Relaxed structures: ZrTiNO

The amount of Nb in ZrTiNO was varied, by putting it in place of one Ti atom in cells of 28 and 16 atoms. In each cell the atoms and the lattice relaxed.

Nb substituting for Ti in ZrTiNO (R3m), 14.3% Nb, relaxed in r2SCAN (VASP):
{"group": "R3", "cell": {"a": 8.342, "c": 15.387}, "sites": [["N", "3a", 0, 0, 0.8348], ["N", "9b", 0.051, 0.2509, 0.4954], ["N", "9b", 0.1423, 0.7161, 0.8266], ["Nb", "3a", 0, 0, 0.5674], ["O", "3a", 0, 0, 0.3184], ["O", "9b", 0.0485, 0.2413, 0.9848], ["O", "9b", 0.1259, 0.722, 0.3162], ["Ti", "9b", 0.0443, 0.2301, 0.2278], ["Ti", "9b", 0.1404, 0.7119, 0.5607], ["Zr", "3a", 0, 0, 0.0773], ["Zr", "9b", 0.0498, 0.2296, 0.7412], ["Zr", "9b", 0.1478, 0.7175, 0.0814]]}

Nb substituting for Ti in ZrTiNO (R3m), 14.3% Nb, relaxed in PBEsol (VASP):
{"group": "R3", "cell": {"a": 8.262, "c": 15.304}, "sites": [["N", "3a", 0, 0, 0.8322], ["N", "9b", 0.0502, 0.2477, 0.4955], ["N", "9b", 0.1421, 0.7147, 0.8279], ["Nb", "3a", 0, 0, 0.5681], ["O", "3a", 0, 0, 0.3177], ["O", "9b", 0.0488, 0.2409, 0.9838], ["O", "9b", 0.1298, 0.7213, 0.3164], ["Ti", "9b", 0.0443, 0.2319, 0.2281], ["Ti", "9b", 0.1418, 0.7128, 0.5613], ["Zr", "3a", 0, 0, 0.0767], ["Zr", "9b", 0.0504, 0.2334, 0.7418], ["Zr", "9b", 0.1461, 0.7167, 0.0802]]}

Nb substituting for Ti in ZrTiNO (R3m), 25% Nb, relaxed in r2SCAN (VASP):
{"group": "R3m", "cell": {"a": 6.327, "c": 15.444}, "sites": [["N", "3a", 0, 0, 0.757], ["N", "9b", 0.0119, 0.506, 0.7566], ["Nb", "3a", 0, 0, 0.4878], ["O", "3a", 0, 0, 0.2457], ["O", "9b", 0.1698, 0.3396, 0.5803], ["Ti", "9b", 0.0042, 0.5021, 0.4898], ["Zr", "3a", 0, 0, 0.0064], ["Zr", "9b", 0.0017, 0.5008, 0.0078]]}

Nb substituting for Ti in ZrTiNO (R3m), 25% Nb, relaxed in PBEsol (VASP):
{"group": "R3m", "cell": {"a": 6.269, "c": 15.334}, "sites": [["N", "3a", 0, 0, 0.7584], ["N", "9b", 0.008, 0.504, 0.7564], ["Nb", "3a", 0, 0, 0.4907], ["O", "3a", 0, 0, 0.2454], ["O", "9b", 0.1711, 0.3422, 0.5799], ["Ti", "9b", 0.002, 0.501, 0.4899], ["Zr", "3a", 0, 0, 0.0067], ["Zr", "9b", 0.1669, 0.3338, 0.3401]]}
